Relaxed structures: Ga2Cu

In Ga2Cu, every Cu atom was replaced by Ru, Ir or Pt. Each began in the structure of Ga2Cu, and the atoms and the lattice relaxed within its symmetry.

Ga2Pt (P4/mmm), unstable to distortion according to a learned potential, relaxed in PBEsol (ABINIT):
{"group": "P4/mmm", "cell": {"a": 4.098, "c": 3.159}, "sites": [["Ga", "2e", 0, 0.5, 0.5], ["Pt", "1a", 0, 0, 0]]}

Ga2Ir (P4/mmm), held on the lattice of Ga2Cu, relaxed in PBEsol (ABINIT):
{"group": "P4/mmm", "cell": {"a": 4.106, "c": 2.859}, "sites": [["Ga", "2e", 0, 0.5, 0.5], ["Ir", "1a", 0, 0, 0]]}
